Computed properties of SnZn7S7Se (P3m1)

This crystal was built from CdZn7S7Se (P3m1; itself made from ZnS by substitution) by replacing Cd by Sn.

r2SCAN: meta-GGA DFT (VASP), gave the structure
HSE06: hybrid DFT (VASP), at the r2SCAN geometry
PBEsol: plane-wave DFT (VASP), relaxed for itself

Computing times, on virtual CPUs of a shared Intel Xeon server
Method | k-points | One run
r2SCAN (VASP) | 7×7×1 | 6.9 min on 4 CPUs
PBEsol (VASP) | 7×7×1 | 4.1 min on 1 CPU
B3PW91 (VASP) | 4×4×1 | 7.3 min on 12 CPUs
HSE06 (VASP) | 4×4×1 | 8.6 min on 12 CPUs
One run is the wall time to compute the 16-atom cell from scratch, at fixed geometry with those k-points, plus any analysis of its bands, orbitals and charges, which differs between methods.

A machine-learned potential finds that this structure, once disturbed, distorts and gains at least 16 meV per atom. The formation energy's elemental references include the S8 molecule. Optical values are for the mean permittivity over polarisations, from direct transitions, broadened by 0.1 eV or more, and lack excitons, local fields and phonons. They have a k-mesh of their own (10×10×2), which can leave them a few per cent off. For HSE06 they come from the transitions of r2SCAN, all moved by the difference between the direct gaps, which can jump by a few tenths of an eV where that gap changes its k-point or its bands. The onset of absorption is not the band gap. In tests on known crystals, it was typically 23% too low in PBEsol and 8% too low in r2SCAN, but 9% too high with the hybrid HSE06.

Trigonal, P3m1 (No. 156), with a = 3.831 Å, c = 26.532 Å
S 1a (0, 0, 0.5806), 1c (2/3, 1/3, 0.9960), 1b (1/3, 2/3, 0.2301), 1c (2/3, 1/3, 0.3472), 1b (1/3, 2/3, 0.4638), 1c (2/3, 1/3, 0.6974), 1a (0, 0, 0.1135)
Zn 1b (1/3, 2/3, 0.7245), 1b (1/3, 2/3, 0.1409), 1a (0, 0, 0.0244), 1c (2/3, 1/3, 0.2578), 1b (1/3, 2/3, 0.3746), 1a (0, 0, 0.4913), 1c (2/3, 1/3, 0.6081)
Se 1b (1/3, 2/3, 0.8184)
Sn 1c (2/3, 1/3, 0.8820)

Band gap (eV): r2SCAN gives 0.41, HSE06 gives 0.91, PBEsol gives 0.28
Formation energy (eV/atom): r2SCAN gives −0.848, PBEsol gives −0.703
Volume per atom (Å³): r2SCAN gives 21.08, PBEsol gives 20.68
Onset of strong absorption (10 per μm), in eV: r2SCAN gives 2.82, HSE06 gives 3.17, PBEsol gives 2.30

In r2SCAN the gap is indirect; the valence edge is mainly S p and Zn d. The hybrid B3PW91 in the program VASP disagrees on the band gap, giving 1.33 eV.

At 0 K, the machine-learned potential PET-MAD-S 1.6 finds it unstable, with imaginary vibration in a supercell of 64 atoms (down to 28i cm⁻¹).